Hexagonal CaBPF10 from first principles

This crystal was built from BaBPF10 (P-62m) by replacing Ba by Ca.

The geometry is from PBE (VASP, 520 eV cutoff) under symmetry constraints. Single-point runs followed with the hybrid PBE0@PBE (GPAW). Values from the machine-learned potential PET-MAD-S 1.6 follow a separate relaxation.

Computing times, on virtual CPUs of a shared server
Method | k-points | One run
PBE (VASP) | 2×2×3 | not given
PBE0@PBE (GPAW) | 1×1×2 | 80 s on 12 CPUs
PET-MAD-S 1.6 | n/a | under 1 s on 1 CPU
One run is the wall time to compute the 39-atom cell from scratch, at fixed geometry with those k-points, plus any analysis of its bands, orbitals and charges, which differs between methods.

The formation energy's elemental references include orthorhombic P.

data_CaBPF10
_symmetry_space_group_name_H-M 'P-62m'
_symmetry_Int_Tables_number 189
_cell_length_a 9.893
_cell_length_b 9.893
_cell_length_c 5.772
_cell_angle_alpha 90
_cell_angle_beta 90
_cell_angle_gamma 120
loop_
_atom_site_label
_atom_site_fract_x
_atom_site_fract_y
_atom_site_fract_z
B1 0 0.7521 0
F1 0 0.6065 0.5
F2 0 0.2806 0.5
F3 0.1364 0.5116 0.2986
F4 0 0.8346 0.2009
F5 0.2635 0.398 0
P1 0 0.4448 0.5
Ca1 0 0 0.5
Ca2 0.3333 0.6667 0

B has 4 F at 1.41 to 1.42 Å; P has 6 F at 1.60 to 1.65 Å.

Method | Band gap (eV) | Formation energy (eV/atom) | Volume per atom (Å³) | Harmonic-mean electron mass (m_e)
PBE | 7.21 | −2.996 | 12.54 | 0.783
PBE0@PBE | 10.57 | n/a | n/a | n/a
PET-MAD-S 1.6 | n/a | −3.284 | 11.93 | n/a

In PBE the gap is direct; the valence edge is mainly F p; the conduction edge is mainly P s, F p and F s.

At 0 K, PET-MAD-S 1.6 finds it unstable, with imaginary vibration at the zone centre (down to 54i cm⁻¹).